Eu2FeB4 (Ibam)

The starting structure is that of Er2FeC4 (Ibam), with Er replaced by Eu, and C replaced by B.

VASP relaxed the atoms and the lattice in PBE+U, with PBE PAW potentials (B, Fe_pv, Eu), a 520 eV cutoff, Gaussian smearing of 0.1 eV, U = 6 eV on Eu f and 6×6×6 k-points along the computed cell's own vectors. The spins are collinear and spin–orbit coupling is left out, so no moment has an orbital part. An atom's moment is the part within a sphere round it, so the atoms' moments needn't add up to the cell's. In a test, such moments on V to Ni lay typically 0.2 to 0.4 μB from measured ordered moments. In a test, a search of spin orders like the one below ended with antiparallel spins for three in four known antiferromagnets, and with parallel ones for seven in eight ferromagnets.

Computing times, on virtual CPUs of a shared server
Method | k-points | Work | Runs | Total CPU time
PBE+U (VASP) | 6×6×6 | 1 cell of 14 atoms, relaxed | 15 | 54 h
A total includes any relaxation, mostly from another method's geometry, and further runs for band edges, spin states, other properties or references, whose cells and meshes can differ.

A machine-learned potential finds that the relaxed structure, once disturbed, distorts and gains about 456 meV per atom or more. The PBE+U formation energy is against the pure elements, each relaxed by the same method, and has no fitted corrections. In a test on known compounds, such values lay typically 0.05 eV per atom from measured enthalpies, and over 0.18 in one case of ten.

The crystal is orthorhombic, Ibam (No. 72), with a = 8.124 Å, b = 11.367 Å, c = 5.444 Å. These and the sites are of the conventional cell, and the computed one has 14 atoms.

Element | Site | Position | Spin moment in PBE+U (μB)
B | 8j | 0.1353, 0.0832, 0 | −0.11
B | 8j | 0.3211, 0.1238, 0 | 0.19
Fe | 4a | 0, 0, 1/4 | 1.84
Eu | 8j | 0.1773, 0.3591, 0 | 6.71

Property | Method and value
Net spin moment of the 14-atom cell | PBE+U gives 33.38 μB
Formation energy | PBE+U gives 0.404 eV/atom
Volume | PBE+U gives 17.96 Å³ per atom

In PBE+U the state given has parallel spins, and no gap or one of under 0.1 eV. Its spins started with sizes of 3 μB on Fe and 7 μB on Eu. The crystal was first relaxed from a start with the spin of Eu opposed to those of the 3d metals, and two other patterns of signs were then tried at that geometry. The lower lay 37 meV per atom of Eu or Fe below the first state, so it was relaxed in its turn and is the one given. The first had antiparallel spins that don't cancel, with a net moment of 24.27 μB for this cell. An order that wasn't tried may lie lower. The relaxation kept the symmetry of the atoms and their starting spins. Any distortions of under 0.02 Å were then averaged out.

As the formation energy is positive, the crystal is unstable against its elements in this method.